Li8Se3SO16 (P2)

Li8Se3SO16 was derived from Li2TeO4 (P4122) by replacing 75% of the Te by Se in an ordered pattern, then replacing Te by S.

We optimised the atoms and lattice with plane-wave HSE06 in VASP, keeping the symmetry. We then ran G0W0@r2SCAN (VASP) on the result.

Computing times, on virtual CPUs of a shared AMD EPYC server
Method | k-points | One run
HSE06 (VASP) | 2×2×2 | 8.5 min on 12 CPUs
r2SCAN (VASP) | 3×3×3 | 3.3 min on 2 CPUs
mBJ (VASP) | 3×3×3 | 11 min on 1 CPU
DSH (VASP) | 2×2×2 | 2.3 min on 16 CPUs
G0W0@r2SCAN (VASP) | 2×2×2 | 22 min on 16 CPUs
evGW0@PBEsol (VASP) | 2×2×1 | 5.5 min on 16 CPUs
One run is the wall time to compute the 28-atom cell from scratch, at fixed geometry with those k-points, plus any analysis of its bands, orbitals and charges, which differs between methods. One run of DSH (VASP) leaves out the run for its permittivity. Semilocal runs correct the energies, forces and stresses of HSE06 (VASP) for a coarse k-mesh, and a single run's time leaves them out.

An atom moved by 1.1 Å as the cell relaxed, so its bonds may not be those that it was built with. The cell's proportions changed by 27% as it relaxed. The G0W0@r2SCAN gap is rough, as its basis and k-mesh aren't fully converged. The formation energy's elemental references include the S8 molecule. Optical values are for the mean permittivity over polarisations, from direct transitions, broadened by 0.1 eV or more, and lack excitons, local fields and phonons. They have a k-mesh of their own, which can leave them a few per cent off. For G0W0@r2SCAN they come from the transitions of r2SCAN, all moved by the difference between the direct gaps, which can jump by a few tenths of an eV where that gap changes its k-point or its bands. For HSE06 they come from its own bands, often on a coarser mesh. The onset of absorption is not the band gap. In tests on known crystals, it was typically 23% too low in PBEsol and 8% too low in r2SCAN, but 9% too high with the hybrid HSE06. The HSE06 k-mesh is coarse, which can put its gap about 0.1 eV off.

The crystal is monoclinic, P2 (No. 3), with a = 6.161 Å, b = 7.126 Å, c = 7.575 Å, β = 90.9°. Its sites are Li 2e (0.770, 0.222, 0.125), 2e (0.200, 0.774, 0.638), 2e (0.281, 0.589, 0.251), 1c (1/2, 0.817, 0), 1d (1/2, 0.341, 1/2); O 2e (0.199, 0.946, 0.425), 2e (0.004, 0.689, 0.838), 2e (0.261, 0.015, 0.064), 2e (0.200, 0.461, 0.013), 2e (0.512, 0.797, 0.246), 2e (0.517, 0.177, 0.300), 2e (0.222, 0.515, 0.491), 2e (0.015, 0.266, 0.684); Se 1b (0, 0.380, 1/2), 2e (0.360, 0.994, 0.265); S 1a (0, 0.575, 0).

Property | Method and value
Band gap (eV) | HSE06 gives 5.84, G0W0@r2SCAN gives 7.47
Formation energy (eV/atom) | HSE06 gives −1.548
Volume per atom (Å³) | HSE06 gives 11.88
Onset of strong absorption (10 per μm), in eV | HSE06 gives 7.06, G0W0@r2SCAN gives 8.27

In HSE06 the gap is indirect; the valence edge is mainly O p. The self-consistent evGW0@PBEsol in the program VASP gives a band gap of 7.63 eV. PBEsol in the program VASP disagrees on the band gap, giving 3.55 eV. LDA in the program GPAW disagrees on the band gap, giving 3.64 eV. OFR2 in the program VASP has no result, as its relaxation didn't settle in 14 steps.

At 0 K, PBEsol in the program VASP finds no imaginary vibration at the zone centre.